Relaxed structures: TaAs2

In TaAs2, every As atom was replaced by Si or Ge. Each began in the structure of TaAs2, and the atoms and the lattice relaxed within its symmetry.

TaSi2 (C2/m), relaxed in r2SCAN (VASP):
{"group": "C2/m", "cell": {"a": 9.381, "b": 2.799, "c": 8.223, "beta": 115.03}, "sites": [["Si", "4i", 0.1255, 0.5, 0.9015], ["Si", "4i", 0.1436, 0, 0.5338], ["Ta", "4i", 0.1416, 0, 0.1961]]}

TaSi2 (C2/m), relaxed in PBEsol (GPAW):
{"group": "C2/m", "cell": {"a": 9.468, "b": 2.775, "c": 8.109, "beta": 115.93}, "sites": [["Si", "4i", 0.1233, 0.5, 0.8913], ["Si", "4i", 0.1415, 0, 0.5325], ["Ta", "4i", 0.1406, 0, 0.1938]]}

TaSi2 (C2/m), relaxed in SOGGA (VASP):
{"group": "C2/m", "cell": {"a": 9.462, "b": 2.758, "c": 8.055, "beta": 116.12}, "sites": [["Si", "4i", 0.1237, 0.5, 0.8891], ["Si", "4i", 0.1412, 0, 0.5323], ["Ta", "4i", 0.1396, 0, 0.1931]]}

TaGe2 (C2/m), relaxed in r2SCAN (VASP):
{"group": "C2/m", "cell": {"a": 9.72, "b": 2.907, "c": 8.39, "beta": 115.75}, "sites": [["Ge", "4i", 0.1137, 0.5, 0.8877], ["Ge", "4i", 0.1437, 0, 0.5312], ["Ta", "4i", 0.1465, 0, 0.193]]}

TaGe2 (C2/m), relaxed in PBEsol (GPAW):
{"group": "C2/m", "cell": {"a": 9.794, "b": 2.873, "c": 8.294, "beta": 116.9}, "sites": [["Ge", "4i", 0.1138, 0.5, 0.8795], ["Ge", "4i", 0.1418, 0, 0.529], ["Ta", "4i", 0.1442, 0, 0.1901]]}

TaGe2 (C2/m), relaxed in SOGGA (VASP):
{"group": "C2/m", "cell": {"a": 9.778, "b": 2.86, "c": 8.253, "beta": 117.21}, "sites": [["Ge", "4i", 0.1142, 0.5, 0.8777], ["Ge", "4i", 0.1412, 0, 0.5282], ["Ta", "4i", 0.1434, 0, 0.1893]]}

TaSi2 (C2/m), held on the lattice of TaAs2, relaxed in r2SCAN (VASP):
{"group": "C2/m", "cell": {"a": 9.369, "b": 3.421, "c": 7.802, "beta": 119.79}, "sites": [["Si", "4i", 0.1345, 0.5, 0.9205], ["Si", "4i", 0.1752, 0, 0.5371], ["Ta", "4i", 0.1414, 0, 0.1841]]}

TaSi2 (C2/m), held on the lattice of TaAs2, relaxed in PBEsol (GPAW):
{"group": "C2/m", "cell": {"a": 9.341, "b": 3.375, "c": 7.755, "beta": 119.68}, "sites": [["Si", "4i", 0.1295, 0.5, 0.9088], ["Si", "4i", 0.1673, 0, 0.5377], ["Ta", "4i", 0.1386, 0, 0.1831]]}

TaSi2 (C2/m), held on the lattice of TaAs2, relaxed in SOGGA (VASP):
{"group": "C2/m", "cell": {"a": 9.316, "b": 3.352, "c": 7.729, "beta": 119.65}, "sites": [["Si", "4i", 0.1288, 0.5, 0.9058], ["Si", "4i", 0.1637, 0, 0.5379], ["Ta", "4i", 0.1375, 0, 0.1829]]}
